Relaxed structures: Mg2YNi2

In Mg2YNi2, every Ni atom was replaced by Co, Pd or Pt. Each began in the structure of Mg2YNi2, and the atoms and the lattice relaxed within its symmetry.

Mg2YNi2 (I4/mmm), relaxed in PBEsol (our DFT code):
{"group": "I4/mmm", "cell": {"a": 3.95, "c": 11.451}, "sites": [["Mg", "4d", 0, 0.5, 0.25], ["Ni", "4e", 0, 0, 0.4018], ["Y", "2a", 0, 0, 0]]}

Mg2YNi2 (I4/mmm), relaxed in AM05 (VASP):
{"group": "I4/mmm", "cell": {"a": 3.956, "c": 11.469}, "sites": [["Mg", "4d", 0, 0.5, 0.25], ["Ni", "4e", 0, 0, 0.402], ["Y", "2a", 0, 0, 0]]}

Mg2YNi2 (I4/mmm), relaxed in HISS (our DFT code):
{"group": "I4/mmm", "cell": {"a": 3.988, "c": 11.449}, "sites": [["Mg", "4d", 0, 0.5, 0.25], ["Ni", "4e", 0, 0, 0.3992], ["Y", "2a", 0, 0, 0]]}

Mg2YNi2 (I4/mmm), relaxed in HSE06 (our DFT code):
{"group": "I4/mmm", "cell": {"a": 3.99, "c": 11.473}, "sites": [["Mg", "4d", 0, 0.5, 0.25], ["Ni", "4e", 0, 0, 0.3999], ["Y", "2a", 0, 0, 0]]}

Mg2YNi2 (I4/mmm), relaxed in LDA (SIESTA):
{"group": "I4/mmm", "cell": {"a": 3.896, "c": 11.303}, "sites": [["Mg", "4d", 0, 0.5, 0.25], ["Ni", "4e", 0, 0, 0.4016], ["Y", "2a", 0, 0, 0]]}

Mg2YCo2 (I4/mmm), spin-polarized, relaxed in PBEsol (our DFT code):
{"group": "I4/mmm", "cell": {"a": 4.008, "c": 10.944}, "sites": [["Co", "4e", 0, 0, 0.4027], ["Mg", "4d", 0, 0.5, 0.25], ["Y", "2a", 0, 0, 0]]}

Mg2YCo2 (I4/mmm), spin-polarized, relaxed in AM05 (VASP):
{"group": "I4/mmm", "cell": {"a": 4.013, "c": 10.953}, "sites": [["Co", "4e", 0, 0, 0.4031], ["Mg", "4d", 0, 0.5, 0.25], ["Y", "2a", 0, 0, 0]]}

Mg2YCo2 (I4/mmm), spin-polarized, relaxed in HISS (our DFT code) (doubtful: it relaxed to a cell whose proportions differ from the given one's by over 8%):
{"group": "I4/mmm", "cell": {"a": 4.07, "c": 12.399}, "sites": [["Co", "4e", 0, 0, 0.4121], ["Mg", "4d", 0, 0.5, 0.25], ["Y", "2a", 0, 0, 0]]}

Mg2YCo2 (I4/mmm), spin-polarized, relaxed in HSE06 (our DFT code):
{"group": "I4/mmm", "cell": {"a": 4.059, "c": 12.288}, "sites": [["Co", "4e", 0, 0, 0.4109], ["Mg", "4d", 0, 0.5, 0.25], ["Y", "2a", 0, 0, 0]]}

Mg2YPd2 (I4/mmm), relaxed in PBEsol (our DFT code):
{"group": "I4/mmm", "cell": {"a": 3.989, "c": 12.394}, "sites": [["Mg", "4d", 0, 0.5, 0.25], ["Pd", "4e", 0, 0, 0.3941], ["Y", "2a", 0, 0, 0]]}

Mg2YPd2 (I4/mmm), relaxed in AM05 (VASP):
{"group": "I4/mmm", "cell": {"a": 3.997, "c": 12.396}, "sites": [["Mg", "4d", 0, 0.5, 0.25], ["Pd", "4e", 0, 0, 0.3945], ["Y", "2a", 0, 0, 0]]}

Mg2YPd2 (I4/mmm), relaxed in HISS (our DFT code):
{"group": "I4/mmm", "cell": {"a": 4.044, "c": 12.445}, "sites": [["Mg", "4d", 0, 0.5, 0.25], ["Pd", "4e", 0, 0, 0.3924], ["Y", "2a", 0, 0, 0]]}

Mg2YPd2 (I4/mmm), relaxed in HSE06 (our DFT code):
{"group": "I4/mmm", "cell": {"a": 4.036, "c": 12.456}, "sites": [["Mg", "4d", 0, 0.5, 0.25], ["Pd", "4e", 0, 0, 0.3927], ["Y", "2a", 0, 0, 0]]}

Mg2YPt2 (I4/mmm), relaxed in PBEsol (our DFT code):
{"group": "I4/mmm", "cell": {"a": 3.946, "c": 12.521}, "sites": [["Mg", "4d", 0, 0.5, 0.25], ["Pt", "4e", 0, 0, 0.3945], ["Y", "2a", 0, 0, 0]]}

Mg2YPt2 (I4/mmm), relaxed in AM05 (VASP):
{"group": "I4/mmm", "cell": {"a": 3.948, "c": 12.52}, "sites": [["Mg", "4d", 0, 0.5, 0.25], ["Pt", "4e", 0, 0, 0.3948], ["Y", "2a", 0, 0, 0]]}

Mg2YPt2 (I4/mmm), relaxed in HISS (our DFT code):
{"group": "I4/mmm", "cell": {"a": 3.971, "c": 12.595}, "sites": [["Mg", "4d", 0, 0.5, 0.25], ["Pt", "4e", 0, 0, 0.3934], ["Y", "2a", 0, 0, 0]]}

Mg2YPt2 (I4/mmm), relaxed in HSE06 (our DFT code):
{"group": "I4/mmm", "cell": {"a": 3.973, "c": 12.593}, "sites": [["Mg", "4d", 0, 0.5, 0.25], ["Pt", "4e", 0, 0, 0.3934], ["Y", "2a", 0, 0, 0]]}

Mg2YPt2 (I4/mmm), relaxed in LDA (SIESTA):
{"group": "I4/mmm", "cell": {"a": 3.906, "c": 12.423}, "sites": [["Mg", "4d", 0, 0.5, 0.25], ["Pt", "4e", 0, 0, 0.3946], ["Y", "2a", 0, 0, 0]]}

Mg2YPd2 (I4/mmm), held on the lattice of Mg2YNi2, relaxed in r2SCAN (our DFT code):
{"group": "I4/mmm", "cell": {"a": 3.993, "c": 11.434}, "sites": [["Mg", "4d", 0, 0.5, 0.25], ["Pd", "4e", 0, 0, 0.3897], ["Y", "2a", 0, 0, 0]]}

Mg2YPd2 (I4/mmm), held on the lattice of Mg2YNi2, relaxed in PBEsol (our DFT code):
{"group": "I4/mmm", "cell": {"a": 3.95, "c": 11.451}, "sites": [["Mg", "4d", 0, 0.5, 0.25], ["Pd", "4e", 0, 0, 0.3907], ["Y", "2a", 0, 0, 0]]}

Mg2YPd2 (I4/mmm), held on the lattice of Mg2YNi2, relaxed in AM05 (VASP):
{"group": "I4/mmm", "cell": {"a": 3.956, "c": 11.469}, "sites": [["Mg", "4d", 0, 0.5, 0.25], ["Pd", "4e", 0, 0, 0.3912], ["Y", "2a", 0, 0, 0]]}

Mg2YPd2 (I4/mmm), held on the lattice of Mg2YNi2, relaxed in HISS (our DFT code):
{"group": "I4/mmm", "cell": {"a": 3.989, "c": 11.449}, "sites": [["Mg", "4d", 0, 0.5, 0.25], ["Pd", "4e", 0, 0, 0.3893], ["Y", "2a", 0, 0, 0]]}

Mg2YPd2 (I4/mmm), held on the lattice of Mg2YNi2, relaxed in HSE06 (our DFT code):
{"group": "I4/mmm", "cell": {"a": 3.99, "c": 11.471}, "sites": [["Mg", "4d", 0, 0.5, 0.25], ["Pd", "4e", 0, 0, 0.3896], ["Y", "2a", 0, 0, 0]]}
